Relaxed structures: Na3PSe4

In Na3PSe4, every P atom was replaced by As or Sb. Each began in the structure of Na3PSe4, and the atoms and the lattice relaxed within its symmetry.

Na3PSe4 (I-43m), relaxed in HSE06 (VASP):
{"group": "I-43m", "cell": {"a": 7.325}, "sites": [["Na", "6b", 0, 0, 0.5], ["P", "2a", 0, 0, 0], ["Se", "8c", 0.1744, 0.1744, 0.8256]]}

Na3PSe4 (I-43m), relaxed in LDA (ABINIT):
{"group": "I-43m", "cell": {"a": 7.104}, "sites": [["Na", "6b", 0, 0, 0.5], ["P", "2a", 0, 0, 0], ["Se", "8c", 0.1803, 0.1803, 0.8197]]}

Na3AsSe4 (I-43m), relaxed in HSE06 (VASP):
{"group": "I-43m", "cell": {"a": 7.388}, "sites": [["As", "2a", 0, 0, 0], ["Na", "6b", 0, 0, 0.5], ["Se", "8c", 0.1816, 0.1816, 0.8184]]}

Na3AsSe4 (I-43m), relaxed in r2SCAN (VASP):
{"group": "I-43m", "cell": {"a": 7.359}, "sites": [["As", "2a", 0, 0, 0], ["Na", "6b", 0, 0, 0.5], ["Se", "8c", 0.1832, 0.1832, 0.8168]]}

Na3AsSe4 (I-43m), relaxed in LDA (ABINIT):
{"group": "I-43m", "cell": {"a": 7.155}, "sites": [["As", "2a", 0, 0, 0], ["Na", "6b", 0, 0, 0.5], ["Se", "8c", 0.1883, 0.1883, 0.8117]]}

Na3SbSe4 (I-43m), relaxed in HSE06 (VASP):
{"group": "I-43m", "cell": {"a": 7.506}, "sites": [["Na", "6b", 0, 0, 0.5], ["Sb", "2a", 0, 0, 0], ["Se", "8c", 0.1907, 0.1907, 0.8093]]}

Na3AsSe4 (I-43m), held on the lattice of Na3PSe4, relaxed in HSE06 (VASP):
{"group": "I-43m", "cell": {"a": 7.326}, "sites": [["As", "2a", 0, 0, 0], ["Na", "6b", 0, 0, 0.5], ["Se", "8c", 0.183, 0.183, 0.817]]}

Na3AsSe4 (I-43m), held on the lattice of Na3PSe4, relaxed in r2SCAN (VASP):
{"group": "I-43m", "cell": {"a": 7.298}, "sites": [["As", "2a", 0, 0, 0], ["Na", "6b", 0, 0, 0.5], ["Se", "8c", 0.1846, 0.1846, 0.8154]]}
